Relaxed structures: PbSb2O3S3

One point defect at a time was put into PbSb2O3S3: O vacancy (site 1 of 2); Sb vacancy; Pb-on-Sb antisite. The perfect cell has 27 atoms. Its lattice was held, and the atoms relaxed.

A neutral O vacancy (site 1 of 2) in PbSb2O3S3 (Cm), 27-atom cell, relaxed in r2SCAN:
26
Lattice="5.8113 0 5.8103 3.0182 -4.9569 -5.9217 3.0182 4.9569 -5.9217" pbc="T T T"
S 7.207 -1.605 -7.695
S 4.06 3.401 -7.545
S 4.273 -3.107 -7.312
S 7.02 1.958 -7.003
Pb 5.186 -0.127 -5.962
Pb 11.272 -0.014 -5.581
S 8.324 0.031 -4.825
O 4.747 1.754 -4.268
O 7.832 3.061 -4.221
O 2.03 -3.104 -3.958
O 7.825 -2.989 -4.034
O 4.876 -2.128 -3.86
Sb 5.979 3.054 -3.47
Sb 9.038 1.712 -3.167
Sb 8.968 -1.642 -3.108
Sb 3.061 1.622 -3.08
Sb 3.178 -1.715 -2.908
Sb 6.123 -3.36 -2.806
O 9.726 0.05 -2.209
O 3.85 0.042 -2.103
S 7.012 1.781 -1.711
S 7.122 -1.562 -1.465
Pb 5.102 0.063 0.044
S 2.341 -0.126 0.97
S 8.19 -0.091 1.141
O 7.686 3.021 1.758

A neutral O vacancy (site 1 of 2) in PbSb2O3S3 (Cm), 27-atom cell, relaxed in PBEsol:
26
Lattice="5.7828 0 5.7061 3.0375 -4.9479 -5.8496 3.0375 4.9479 -5.8496" pbc="T T T"
S 7.227 -1.611 -7.553
S 4.127 3.366 -7.377
S 4.303 -3.113 -7.192
S 7.08 1.904 -6.932
Pb 5.212 -0.157 -5.854
Pb 11.243 -0.004 -5.599
S 8.318 0.043 -4.831
O 4.754 1.769 -4.246
O 7.833 3.102 -4.188
O 7.828 -3 -4.042
O 4.89 -2.112 -3.866
Sb 5.976 3.088 -3.424
Sb 8.964 -1.639 -3.102
Sb 9.035 1.716 -3.147
Sb 3.069 1.62 -3.05
Sb 3.191 -1.72 -2.883
Sb 6.116 -3.378 -2.801
O 9.731 0.044 -2.193
O 3.876 0.034 -2.074
S 7.01 1.769 -1.682
S 7.121 -1.57 -1.447
Pb 5.118 0.09 0.047
S 2.303 -0.092 0.901
S 8.172 -0.096 1.052
O 7.662 3.025 1.678
O 7.814 -3.098 1.762

A neutral Sb vacancy in PbSb2O3S3 (Cm), 27-atom cell, spin-polarized, relaxed in r2SCAN:
26
Lattice="5.8113 0 5.8103 3.0182 -4.9569 -5.9217 3.0182 4.9569 -5.9217" pbc="T T T"
S 4.137 -3.053 -7.326
S 4.526 2.887 -7.285
S 7.175 -1.806 -7.156
Pb 4.966 -0.391 -5.857
Pb 11.293 0.016 -5.743
S 8.258 0.029 -4.891
O 4.315 -1.953 -4.263
S 5.386 -4.499 -3.957
O 4.815 2.227 -3.991
O 7.756 3.071 -3.987
O 2.034 3.182 -3.982
Sb 8.995 -1.734 -3.324
Sb 2.796 -1.438 -3.299
Sb 8.917 1.602 -3.151
Sb 3.151 1.837 -2.976
Sb 6.126 3.296 -2.808
O 9.566 -0.106 -2.245
O 3.667 0.065 -2.227
S 5.639 -3.464 -2.139
S 6.565 -1.718 -2.114
S 7.01 1.385 -1.646
O 7.116 4.492 -1.648
Pb 5.023 0.106 0.335
S 7.928 0.293 1.049
O 7.46 -2.889 1.637
O 5.175 1.842 1.608

A neutral Sb vacancy in PbSb2O3S3 (Cm), 27-atom cell, spin-polarized, relaxed in PBEsol:
26
Lattice="5.7828 0 5.7061 3.0375 -4.9479 -5.8496 3.0375 4.9479 -5.8496" pbc="T T T"
S 4.185 -3.026 -7.174
S 4.516 2.883 -7.181
S 7.215 -1.788 -7.049
Pb 4.982 -0.405 -5.784
Pb 11.337 0.022 -5.653
S 8.262 0.014 -4.907
O 4.328 -2.002 -4.193
O 4.799 2.218 -3.991
O 7.737 3.059 -4.018
S 5.39 -4.455 -3.943
Sb 8.966 -1.739 -3.297
Sb 2.795 -1.444 -3.254
Sb 8.904 1.594 -3.158
Sb 3.148 1.833 -2.931
Sb 6.115 3.306 -2.818
S 6.556 -1.633 -2.156
O 9.574 -0.097 -2.229
O 3.675 0.056 -2.158
S 5.773 -3.461 -2.104
O 7.141 4.505 -1.658
S 7.001 1.392 -1.627
Pb 5.017 0.082 0.269
S 7.924 0.296 0.972
O 7.436 -2.898 1.546
O 5.134 1.784 1.599
O 7.804 3.175 1.758

A neutral Pb-on-Sb antisite in PbSb2O3S3 (Cm), 27-atom cell, relaxed in r2SCAN:
27
Lattice="5.8113 0 5.8103 3.0182 -4.9569 -5.9217 3.0182 4.9569 -5.9217" pbc="T T T"
S 4.244 -3.207 -7.37
S 7.19 -1.718 -7.394
S 7.016 1.941 -7.278
S 4.209 3.113 -7.265
Pb 11.079 -0.004 -5.975
Pb 5.129 -0.033 -5.833
S 8.284 0.001 -4.809
O 7.994 -3.05 -4.187
O 4.688 -1.861 -4.197
O 7.841 3.009 -4.068
O 4.892 1.902 -4.036
Sb 9.066 -1.712 -3.174
Pb 6.075 -3.265 -3.118
Sb 3.094 -1.604 -3.101
Sb 9.03 1.629 -3.136
Sb 3.156 1.719 -3.032
Sb 6.11 3.248 -3.043
O 9.745 -0.033 -2.225
O 3.788 0.03 -2.122
O 6.822 4.822 -2.065
S 7.133 -1.657 -1.53
S 7.12 1.651 -1.527
Pb 5.071 -0.044 0.081
S 8.108 0.084 1.118
S 2.319 -0.102 1.162
O 7.697 -2.97 1.782
O 7.797 3.068 1.768

A neutral Pb-on-Sb antisite in PbSb2O3S3 (Cm), 27-atom cell, relaxed in PBEsol:
27
Lattice="5.7828 0 5.7061 3.0375 -4.9479 -5.8496 3.0375 4.9479 -5.8496" pbc="T T T"
S 4.272 -3.198 -7.251
S 7.216 -1.713 -7.287
S 7.051 1.918 -7.176
S 4.236 3.117 -7.16
Pb 11.126 -0.008 -5.883
Pb 5.168 -0.021 -5.757
S 8.292 0 -4.827
O 7.966 -3.054 -4.167
O 4.693 -1.865 -4.178
O 7.836 3.01 -4.07
O 4.889 1.892 -4.028
Sb 9.053 -1.705 -3.166
Pb 6.061 -3.257 -3.06
Sb 3.094 -1.608 -3.067
Sb 9.029 1.626 -3.133
Sb 3.153 1.711 -3.003
Sb 6.108 3.242 -3.021
O 9.774 -0.031 -2.223
O 3.802 0.026 -2.081
O 6.84 4.813 -2.035
S 7.144 -1.586 -1.519
S 7.123 1.61 -1.519
Pb 5.061 -0.038 0.088
S 8.095 0.081 1.022
S 2.311 -0.102 1.098
O 7.674 -2.975 1.682
O 7.763 3.063 1.675
